Orthorhombic LiFeNO4 from first principles

This crystal was modelled from LiFePO4 (Pnma) by replacing P by N.

How was it computed?
Quantum ESPRESSO relaxed the cell in PBEsol, with GBRV 1.5 ultrasoft PBEsol pseudopotentials, cutoffs of 40 Ry for the orbitals and 320 Ry for the density, and Gaussian smearing of 0.02 eV. That geometry also served for the hybrid HSE06 (VASP). A copy was also relaxed with the machine-learned potential MACE-MPA-0.

Computing times, on virtual CPUs of a shared server
Method | k-points | One run
PBEsol (Quantum ESPRESSO) | 2×4×5 | 4.6 min on 12 CPUs
HSE06 (VASP) | 1×2×3 | not given
MACE-MPA-0 | n/a | 1 s on 1 CPU
One run is the wall time to compute the 28-atom cell from scratch, at fixed geometry with those k-points, plus any analysis of its bands, orbitals and charges, which differs between methods.

Bulk LiFeNO4 was computed with parallel spins. At its relaxed geometry under PBEsol, the lower of two antiparallel starts ends about 15 meV per magnetic atom lower, so the moment, gap and stability given are not the ground state's.

Where are the atoms?
data_LiFeNO4
_symmetry_space_group_name_H-M 'Pnma'
_symmetry_Int_Tables_number 62
_cell_length_a 9.772
_cell_length_b 5.777
_cell_length_c 4.488
_cell_angle_alpha 90
_cell_angle_beta 90
_cell_angle_gamma 90
loop_
_atom_site_label
_atom_site_fract_x
_atom_site_fract_y
_atom_site_fract_z
Li1 0 0 0
O1 0.1013 0.25 0.6912
O2 0.1664 0.055 0.2616
O3 0.4652 0.25 0.2148
N1 0.0964 0.25 0.4035
Fe1 0.2076 0.75 0.4649

What does the calculation predict?
Property | Method and value
Band gap (eV) | PBEsol gives 0.00, HSE06 gives 3.74
Formation energy (eV/atom) | PBEsol gives −0.800
Spin moment per atom (μB) | PBEsol gives 0.57, HSE06 gives 0.57
Volume per atom (Å³) | PBEsol gives 9.05, MACE-MPA-0 gives 9.74

It has no band gap in PBEsol. Local-orbital LDA in the program SIESTA disagrees on the formation energy, giving −1.230 eV/atom.

What is known of its stability?
At 0 K, MACE-MPA-0 finds no imaginary vibration in a supercell of 56 atoms.